Relaxed structures: NaBiS2

In NaBiS2, every Bi atom was replaced by In, Sb or La. Each began in the structure of NaBiS2, and the atoms and the lattice relaxed within its symmetry.

NaInS2 (R-3m), held on the lattice of NaBiS2, relaxed in PBEsol (GPAW):
{"group": "R-3m", "cell": {"a": 4.014, "c": 20.167}, "sites": [["In", "3a", 0, 0, 0], ["Na", "3b", 0, 0, 0.5], ["S", "6c", 0, 0, 0.2637]]}
